Relaxed structures: AlGaMgO4

The amount of N in AlGaMgO4 was varied, by putting it in place of one O atom (next to 1 Ga and 3 Mg) in cells of 28 and 7 atoms. In each cell the atoms and the lattice relaxed.

AlGaMgO4 (R3m), relaxed in WC (Quantum ESPRESSO):
{"group": "R3m", "cell": {"a": 3.152, "c": 25.333}, "sites": [["Al", "3a", 0, 0, 0.0034], ["Ga", "3a", 0, 0, 0.7851], ["Mg", "3a", 0, 0, 0.2224], ["O", "3a", 0, 0, 0.1188], ["O", "3a", 0, 0, 0.3006], ["O", "3a", 0, 0, 0.7057], ["O", "3a", 0, 0, 0.8641]]}

AlGaMgO4 (R3m), relaxed in SCAN (VASP):
{"group": "R3m", "cell": {"a": 3.133, "c": 25.261}, "sites": [["Al", "3a", 0, 0, 0.0032], ["Ga", "3a", 0, 0, 0.785], ["Mg", "3a", 0, 0, 0.2225], ["O", "3a", 0, 0, 0.1189], ["O", "3a", 0, 0, 0.3005], ["O", "3a", 0, 0, 0.7055], ["O", "3a", 0, 0, 0.8643]]}

N substituting for O (next to 1 Ga and 3 Mg) in AlGaMgO4 (R3m), 6.25% N, spin-polarized, relaxed in PBE (VASP):
{"group": "R3m", "cell": {"a": 6.347, "c": 25.861}, "sites": [["Al", "3a", 0, 0, 0.9961], ["Al", "9b", 0.0004, 0.5002, 0.9958], ["Ga", "3a", 0, 0, 0.215], ["Ga", "9b", 0.0003, 0.5001, 0.215], ["Mg", "3a", 0, 0, 0.7772], ["Mg", "9b", 0.1696, 0.3392, 0.1084], ["N", "3a", 0, 0, 0.1388], ["O", "3a", 0, 0, 0.2943], ["O", "3a", 0, 0, 0.6994], ["O", "3a", 0, 0, 0.88], ["O", "9b", 0.0014, 0.5007, 0.1357], ["O", "9b", 0.168, 0.3361, 0.0322], ["O", "9b", 0.1683, 0.3367, 0.6283], ["O", "9b", 0.1687, 0.3374, 0.2176]]}

N substituting for O (next to 1 Ga and 3 Mg) in AlGaMgO4 (R3m), 25% N, spin-polarized, relaxed in PBE (VASP):
7
Lattice="1.5724 2.7235 0 -1.5724 2.7235 0 0 -1.8157 8.9844" pbc="T T T"
Al 0 0 0.177
O 0 3.631 1.001
O 0 0 2.972
Ga 0 3.631 3.223
N 0 3.631 5.225
Mg 0 0 6.213
O 0 0 8.142

N substituting for O (next to 1 Ga and 3 Mg) in AlGaMgO4 (R3m), 25% N, spin-polarized, relaxed in WC (Quantum ESPRESSO):
7
Lattice="1.5617 2.705 0 -1.5617 2.705 0 0 -1.8033 8.888" pbc="T T T"
Al 0 0 0.185
O 0 3.607 1.006
O 0 0 2.932
Ga 0 3.607 3.172
N 0 3.607 5.158
Mg 0 0 6.146
O 0 0 8.066

N substituting for O (next to 1 Ga and 3 Mg) in AlGaMgO4 (R3m), 25% N, spin-polarized, relaxed in SCAN (VASP):
7
Lattice="1.5534 2.6907 0 -1.5534 2.6907 0 0 -1.7938 8.8673" pbc="T T T"
Al 0 0 0.177
O 0 3.588 1
O 0 0 2.944
Ga 0 3.588 3.149
N 0 3.588 5.151
Mg 0 0 6.135
O 0 0 8.045
